Relaxed structures: Tl2O2ClBr

In Tl2O2ClBr, every Tl atom was replaced by Ga or In. Each began in the structure of Tl2O2ClBr, and the atoms and the lattice relaxed within its symmetry.

Tl2O2ClBr (Pmm2), relaxed in rev-vdW-DF2 (VASP):
{"group": "Pmm2", "cell": {"a": 3.767, "b": 4.234, "c": 8.453}, "sites": [["Br", "1b", 0, 0.5, 0.4903], ["Cl", "1c", 0.5, 0, 0.7763], ["O", "1b", 0, 0.5, 0.0824], ["O", "1c", 0.5, 0, 0.164], ["Tl", "1a", 0, 0, 0.9962], ["Tl", "1d", 0.5, 0.5, 0.2526]]}

Tl2O2ClBr (Pmm2), relaxed in r2SCAN+D3(BJ) (VASP):
{"group": "Pmm2", "cell": {"a": 3.739, "b": 4.194, "c": 8.444}, "sites": [["Br", "1b", 0, 0.5, 0.4866], ["Cl", "1c", 0.5, 0, 0.7801], ["O", "1b", 0, 0.5, 0.0816], ["O", "1c", 0.5, 0, 0.1648], ["Tl", "1a", 0, 0, 0.9975], ["Tl", "1d", 0.5, 0.5, 0.2513]]}

Tl2O2ClBr (Pmm2), relaxed in SCAN+rVV10 (VASP):
{"group": "Pmm2", "cell": {"a": 3.737, "b": 4.181, "c": 8.396}, "sites": [["Br", "1b", 0, 0.5, 0.4884], ["Cl", "1c", 0.5, 0, 0.7782], ["O", "1b", 0, 0.5, 0.0818], ["O", "1c", 0.5, 0, 0.1645], ["Tl", "1a", 0, 0, 0.9968], ["Tl", "1d", 0.5, 0.5, 0.2522]]}

Ga2O2ClBr (Pmm2), relaxed in rev-vdW-DF2 (VASP):
{"group": "Pmm2", "cell": {"a": 3.344, "b": 3.751, "c": 8.186}, "sites": [["Br", "1b", 0, 0.5, 0.4615], ["Cl", "1c", 0.5, 0, 0.8061], ["Ga", "1a", 0, 0, 0.0123], ["Ga", "1d", 0.5, 0.5, 0.2358], ["O", "1b", 0, 0.5, 0.0778], ["O", "1c", 0.5, 0, 0.1684]]}

Ga2O2ClBr (Pmm2), relaxed in r2SCAN+D3(BJ) (VASP):
{"group": "Pmm2", "cell": {"a": 3.315, "b": 3.732, "c": 8.14}, "sites": [["Br", "1b", 0, 0.5, 0.4594], ["Cl", "1c", 0.5, 0, 0.808], ["Ga", "1a", 0, 0, 0.0137], ["Ga", "1d", 0.5, 0.5, 0.2344], ["O", "1b", 0, 0.5, 0.0773], ["O", "1c", 0.5, 0, 0.169]]}

Ga2O2ClBr (Pmm2), relaxed in SCAN+rVV10 (VASP):
{"group": "Pmm2", "cell": {"a": 3.312, "b": 3.719, "c": 8.14}, "sites": [["Br", "1b", 0, 0.5, 0.4597], ["Cl", "1c", 0.5, 0, 0.8082], ["Ga", "1a", 0, 0, 0.0131], ["Ga", "1d", 0.5, 0.5, 0.2347], ["O", "1b", 0, 0.5, 0.0775], ["O", "1c", 0.5, 0, 0.1687]]}

In2O2ClBr (Pmm2), relaxed in HSE06+D3 (VASP):
{"group": "Pmm2", "cell": {"a": 3.581, "b": 4.066, "c": 8.59}, "sites": [["Br", "1b", 0, 0.5, 0.4668], ["Cl", "1c", 0.5, 0, 0.8003], ["In", "1a", 0, 0, 0.0085], ["In", "1d", 0.5, 0.5, 0.2397], ["O", "1b", 0, 0.5, 0.0827], ["O", "1c", 0.5, 0, 0.164]]}

In2O2ClBr (Pmm2), relaxed in rev-vdW-DF2 (VASP):
{"group": "Pmm2", "cell": {"a": 3.614, "b": 4.103, "c": 8.406}, "sites": [["Br", "1b", 0, 0.5, 0.4787], ["Cl", "1c", 0.5, 0, 0.7887], ["In", "1a", 0, 0, 0.004], ["In", "1d", 0.5, 0.5, 0.2441], ["O", "1b", 0, 0.5, 0.0815], ["O", "1c", 0.5, 0, 0.1648]]}

In2O2ClBr (Pmm2), relaxed in r2SCAN+D3(BJ) (VASP):
{"group": "Pmm2", "cell": {"a": 3.589, "b": 4.078, "c": 8.371}, "sites": [["Br", "1b", 0, 0.5, 0.4765], ["Cl", "1c", 0.5, 0, 0.791], ["In", "1a", 0, 0, 0.0051], ["In", "1d", 0.5, 0.5, 0.2429], ["O", "1b", 0, 0.5, 0.0808], ["O", "1c", 0.5, 0, 0.1656]]}

In2O2ClBr (Pmm2), held on the lattice of Tl2O2ClBr, relaxed in HSE06+D3 (VASP):
{"group": "Pmm2", "cell": {"a": 3.729, "b": 4.147, "c": 8.673}, "sites": [["Br", "1b", 0, 0.5, 0.4556], ["Cl", "1c", 0.5, 0, 0.8112], ["In", "1a", 0, 0, 0.0142], ["In", "1d", 0.5, 0.5, 0.234], ["O", "1b", 0, 0.5, 0.0845], ["O", "1c", 0.5, 0, 0.1625]]}

In2O2ClBr (Pmm2), held on the lattice of Tl2O2ClBr, relaxed in rev-vdW-DF2 (VASP):
{"group": "Pmm2", "cell": {"a": 3.767, "b": 4.234, "c": 8.453}, "sites": [["Br", "1b", 0, 0.5, 0.4677], ["Cl", "1c", 0.5, 0, 0.7994], ["In", "1a", 0, 0, 0.0108], ["In", "1d", 0.5, 0.5, 0.2373], ["O", "1b", 0, 0.5, 0.0831], ["O", "1c", 0.5, 0, 0.1636]]}

In2O2ClBr (Pmm2), held on the lattice of Tl2O2ClBr, relaxed in r2SCAN+D3(BJ) (VASP):
{"group": "Pmm2", "cell": {"a": 3.739, "b": 4.194, "c": 8.445}, "sites": [["Br", "1b", 0, 0.5, 0.4645], ["Cl", "1c", 0.5, 0, 0.8026], ["In", "1a", 0, 0, 0.012], ["In", "1d", 0.5, 0.5, 0.236], ["O", "1b", 0, 0.5, 0.0825], ["O", "1c", 0.5, 0, 0.1643]]}

In2O2ClBr (Pmm2), held on the lattice of Tl2O2ClBr, relaxed in SCAN+rVV10 (VASP):
{"group": "Pmm2", "cell": {"a": 3.737, "b": 4.182, "c": 8.397}, "sites": [["Br", "1b", 0, 0.5, 0.4658], ["Cl", "1c", 0.5, 0, 0.8014], ["In", "1a", 0, 0, 0.0117], ["In", "1d", 0.5, 0.5, 0.2363], ["O", "1b", 0, 0.5, 0.0826], ["O", "1c", 0.5, 0, 0.1641]]}
